Relaxed structures: Zr3CN

One point defect at a time was put into Zr3CN: C vacancy; N vacancy. The perfect cell has 30 atoms. Its lattice was held, and the atoms relaxed.

A neutral C vacancy in Zr3CN (R3c), 30-atom cell, relaxed in PBE (Quantum ESPRESSO):
29
Lattice="-2.8534 4.9423 0 2.8534 4.9423 0 0 0 -15.9497" pbc="T T T"
N 0 3.295 -15.876
Zr -0.904 4.978 -14.614
Zr 1.848 6.613 -14.614
Zr -0.944 8.179 -14.614
C 0 0 -13.39
N 0 6.59 -13.196
Zr 1.004 4.959 -11.966
Zr -1.915 6.535 -11.966
Zr 0.91 8.275 -11.966
C 0 3.295 -10.723
N 0 0 -10.544
Zr -0.904 1.681 -9.3
Zr 1.85 3.319 -9.3
Zr -0.946 4.885 -9.3
C 0 6.59 -8.054
N 0 3.295 -7.881
Zr 0.866 4.982 -6.664
Zr -1.825 6.644 -6.664
Zr 0.959 8.143 -6.664
N 0 6.59 -5.226
Zr -0.965 4.963 -3.941
Zr 1.891 6.568 -3.941
Zr -0.927 8.239 -3.941
C 0 3.295 -2.76
N 0 0 -2.656
Zr 0.907 1.682 -1.327
Zr -1.851 3.316 -1.327
Zr 0.943 4.887 -1.327
C 0 6.59 -0.094

A neutral N vacancy in Zr3CN (R3c), 30-atom cell, relaxed in PBE (Quantum ESPRESSO):
29
Lattice="-2.8534 4.9423 0 2.8534 4.9423 0 0 0 -15.9497" pbc="T T T"
N 0 3.295 -15.858
Zr -0.915 4.978 -14.602
Zr 1.853 6.603 -14.602
Zr -0.938 8.188 -14.602
C 0 0 -13.374
N 0 6.59 -13.2
Zr 1.004 4.963 -11.95
Zr -1.911 6.533 -11.95
Zr 0.906 8.273 -11.95
C 0 3.295 -10.73
N 0 0 -10.54
Zr -0.911 1.685 -9.309
Zr 1.85 3.311 -9.309
Zr -0.939 4.889 -9.309
C 0 6.59 -8.066
N 0 3.295 -7.89
Zr 0.91 4.977 -6.662
Zr -1.852 6.608 -6.662
Zr 0.942 8.184 -6.662
C 0 0 -5.322
N 0 6.59 -5.251
Zr -0.942 4.949 -4.053
Zr 1.892 6.594 -4.053
Zr -0.95 8.226 -4.053
C 0 3.295 -2.76
Zr 0.94 1.727 -1.292
Zr -1.828 3.264 -1.292
Zr 0.888 4.893 -1.292
C 0 6.59 -0.084
